Relaxed structures: NaMnSi2O6

Films of NaMnSi2O6 were cut with (001) or (110) faces. Each has the bulk's composition, and bare surfaces. The in-plane lattice was held at the bulk's, and all atoms relaxed.

NaMnSi2O6 (C2/c), spin-polarized, relaxed in r2SCAN:
{"group": "C2/c", "cell": {"a": 9.516, "b": 8.605, "c": 5.367, "beta": 105.02}, "sites": [["Mn", "4e", 0, 0.4063, 0.25], ["Na", "4e", 0, 0.2024, 0.75], ["O", "8f", 0.1182, 0.4236, 0.664], ["O", "8f", 0.1385, 0.26, 0.1963], ["O", "8f", 0.1434, 0.0079, 0.4801], ["Si", "8f", 0.2056, 0.0885, 0.2525]]}

The (001) surface of NaMnSi2O6 (C2/c), 10.4 Å film, spin-polarized, relaxed in r2SCAN:
40
Lattice="6.4186 0.0058 0 -0.6458 6.3861 0 0 0 23.1985" pbc="T T F"
O 4.969 1.331 6.572
Na 0.572 1.661 7.107
O 2.608 2.536 7.186
O 4.432 4.475 7.432
Si 3.714 1.359 7.493
Mn 2.57 4.398 7.537
O 2.331 6.279 7.724
O 0.682 4.139 7.986
Si 5.664 4.725 8.37
O 5.698 6.254 8.962
O 4.151 1.716 9.136
O 2.878 3.988 9.772
O 5.458 3.868 9.891
Si 4.075 2.97 10.107
Na 3.177 6.179 10.059
O 1.104 1.83 10.25
Mn 1.046 3.695 10.301
Si 0.559 0.343 10.388
O 1.044 5.616 10.804
O 5.752 0.245 11.511
O 4.008 2.546 11.688
O 1.651 3.556 12.395
Si 2.782 2.443 12.81
O 2.236 0.955 12.948
Mn 1.649 5.477 12.897
Na 5.937 2.999 13.139
Si 5.039 6.208 13.092
O 3.656 5.31 13.308
O -0.183 5.184 13.427
O 5.609 1.076 14.063
O 3.415 2.924 14.236
Si 3.45 4.453 14.828
O 2.013 5.033 15.212
O 0.364 2.892 15.475
Si 6.045 1.433 15.705
Mn 0.125 4.774 15.662
O 4.682 4.702 15.767
O 0.733 0.249 16.013
Na 2.769 1.125 16.092
O 4.79 1.46 16.627

The (001) surface of NaMnSi2O6 (C2/c), 10.4 Å film, spin-polarized, relaxed in PBEsol:
40
Lattice="6.4167 0.0002 0 -0.6511 6.3836 0 0 0 23.1985" pbc="T T F"
O 4.973 1.324 6.527
Na 0.571 1.693 7.017
O 2.611 2.54 7.181
O 4.425 4.463 7.436
Si 3.728 1.35 7.468
Mn 2.574 4.39 7.542
O 2.337 6.256 7.705
O 0.692 4.131 7.975
Si 5.67 4.721 8.371
O 5.702 6.262 8.956
O 4.164 1.698 9.123
O 2.865 3.98 9.768
O 5.468 3.862 9.9
Si 4.073 2.957 10.097
Na 3.173 6.167 10.059
O 1.12 1.843 10.266
Mn 1.046 3.692 10.298
Si 0.568 0.345 10.395
O 1.046 5.599 10.808
O 5.746 0.249 11.512
O 4.008 2.532 11.686
O 1.64 3.566 12.391
Si 2.769 2.436 12.804
O 2.217 0.939 12.933
Mn 1.64 5.473 12.901
Na 5.93 2.998 13.14
Si 5.03 6.209 13.101
O 3.635 5.303 13.298
O -0.179 5.185 13.43
O 5.59 1.084 14.075
O 3.401 2.903 14.243
Si 3.433 4.444 14.827
O 1.995 5.034 15.224
O 0.349 2.909 15.494
Si 6.026 1.432 15.731
Mn 0.112 4.775 15.657
O 4.678 4.702 15.763
O 0.726 0.242 16.017
Na 2.766 1.088 16.181
O 4.781 1.458 16.671

The (001) surface of NaMnSi2O6 (C2/c), 10.4 Å film, spin-polarized, relaxed in r2SCAN+rVV10:
40
Lattice="6.3926 0.0037 0 -0.6452 6.36 0 0 0 23.1985" pbc="T T F"
O 4.959 1.301 6.58
Na 0.578 1.626 7.122
O 2.597 2.517 7.204
O 4.413 4.446 7.442
Si 3.709 1.343 7.502
Mn 2.556 4.372 7.547
O 2.31 6.247 7.755
O 0.681 4.105 8.011
Si 5.64 4.704 8.38
O 5.679 6.237 8.957
O 4.156 1.707 9.144
O 2.869 3.973 9.791
O 5.44 3.864 9.918
Si 4.064 2.951 10.122
Na 3.168 6.155 10.07
O 1.121 1.834 10.249
Mn 1.045 3.69 10.298
Si 0.564 0.351 10.382
O 1.047 5.597 10.8
O 5.726 0.257 11.498
O 3.992 2.52 11.7
O 1.634 3.536 12.398
Si 2.762 2.422 12.816
O 2.206 0.939 12.95
Mn 1.636 5.443 12.901
Na 5.905 2.982 13.129
Si 5.01 6.185 13.076
O 3.634 5.273 13.281
O -0.188 5.16 13.407
O 5.563 1.07 14.054
O 3.395 2.9 14.242
Si 3.433 4.433 14.819
O 2 5.028 15.188
O 0.371 2.886 15.443
Si 6.009 1.434 15.696
Mn 0.125 4.761 15.651
O 4.66 4.691 15.756
O 0.729 0.256 15.994
Na 2.748 1.147 16.076
O 4.76 1.476 16.619

The (110) surface of NaMnSi2O6 (C2/c), 12.6 Å film, spin-polarized, relaxed in r2SCAN:
40
Lattice="5.3644 -0.0044 0 -1.2276 6.3001 0 0 0 25.0532" pbc="T T F"
O 2.348 4.543 6.444
O 3.428 1.057 6.811
Mn 3.018 2.92 7.014
Si 2.17 5.841 7.41
O -0.644 3.55 7.561
Na 0.234 1.553 8.087
O 0.761 5.721 8.263
O 3.477 5.746 8.433
Si -0.555 4.776 8.608
O 2.057 2.883 8.671
O 3.69 1.448 10.21
Si 2.29 2.312 10.151
O -0.435 4.363 10.157
O 1.019 1.279 10.369
Na 1.577 5.529 10.633
Si 4.982 1.275 11.231
O 2.325 3.431 11.322
Mn 4.262 4.35 11.928
O 3.582 6.125 11.896
O -0.351 2.549 12.241
O 0.819 5.026 12.812
Mn 1.571 3.22 13.125
O 2.251 1.445 13.157
O 3.508 4.139 13.731
Si 0.851 6.295 13.822
Na 4.256 2.041 14.421
O -0.551 6.295 14.684
O 2.143 6.122 14.843
O 0.903 3.211 14.896
Si 3.543 5.258 14.902
Si 1.024 2.799 16.445
O 3.776 4.688 16.383
O 2.356 1.824 16.62
O -0.293 1.853 16.79
Na 0.235 6.022 16.966
O 1.112 4.024 17.492
Si 3.663 1.729 17.643
Mn 2.815 4.65 18.039
O 3.633 0.213 18.242
O 3.485 3.027 18.609

The (110) surface of NaMnSi2O6 (C2/c), 12.6 Å film, spin-polarized, relaxed in PBEsol:
40
Lattice="5.3768 0.0001 0 -1.2251 6.2986 0 0 0 25.0532" pbc="T T F"
O 2.36 4.529 6.447
O 3.424 1.065 6.813
Mn 3.026 2.918 7.032
Si 2.175 5.837 7.411
O -0.644 3.54 7.546
Na 0.256 1.546 8.05
O 0.761 5.719 8.268
O 3.489 5.756 8.438
Si -0.56 4.765 8.607
O 2.06 2.895 8.667
O 3.699 1.44 10.206
Si 2.298 2.314 10.156
O -0.443 4.35 10.164
O 1.025 1.271 10.358
Na 1.579 5.526 10.64
Si 4.999 1.279 11.231
O 2.331 3.438 11.333
Mn 4.275 4.353 11.927
O 3.607 6.121 11.906
O -0.349 2.559 12.242
O 0.825 5.015 12.812
O 2.246 1.454 13.147
Mn 1.578 3.221 13.126
O 3.522 4.137 13.72
Si 0.854 6.295 13.822
Na 4.274 2.048 14.413
O 0.676 0.004 14.695
O 2.154 6.135 14.847
O 0.919 3.224 14.889
Si 3.554 5.26 14.897
Si 1.036 2.809 16.447
O 3.792 4.679 16.386
O 2.364 1.818 16.616
O -0.285 1.855 16.785
Na 0.22 6.028 17.003
O 1.12 4.035 17.507
Si 3.678 1.737 17.643
Mn 2.827 4.657 18.021
O 3.654 0.211 18.24
O 3.493 3.045 18.607

The (110) surface of NaMnSi2O6 (C2/c), 12.6 Å film, spin-polarized, relaxed in r2SCAN+rVV10:
40
Lattice="5.3461 -0.0025 0 -1.2212 6.2749 0 0 0 25.0532" pbc="T T F"
O 2.333 4.531 6.454
O 3.422 1.058 6.827
Mn 3.001 2.91 7.023
Si 2.156 5.82 7.428
O -0.64 3.534 7.567
Na 0.226 1.538 8.105
O 0.745 5.713 8.276
O 3.45 5.715 8.466
Si -0.557 4.75 8.623
O 2.037 2.879 8.675
O 3.687 1.449 10.201
Si 2.283 2.305 10.152
O -0.423 4.329 10.168
O 1.025 1.261 10.379
Na 1.572 5.515 10.632
Si 4.967 1.267 11.235
O 2.318 3.425 11.321
Mn 4.248 4.328 11.933
O 3.561 6.096 11.902
O -0.347 2.534 12.249
O 0.817 5.011 12.804
Mn 1.568 3.214 13.12
O 2.254 1.446 13.151
O 3.497 4.117 13.733
Si 2.07 0 13.818
Na 4.244 2.028 14.421
O 0.666 0.009 14.674
O 0.893 3.215 14.886
Si 3.533 5.237 14.901
O 2.129 6.093 14.852
Si 1.027 2.794 16.43
O 3.779 4.663 16.378
O 2.366 1.828 16.587
O -0.275 1.832 16.777
Na 0.244 6.007 16.948
O 1.11 4.011 17.486
Si 3.66 1.723 17.625
Mn 2.814 4.632 18.03
O 3.615 0.21 18.226
O 3.482 3.011 18.599
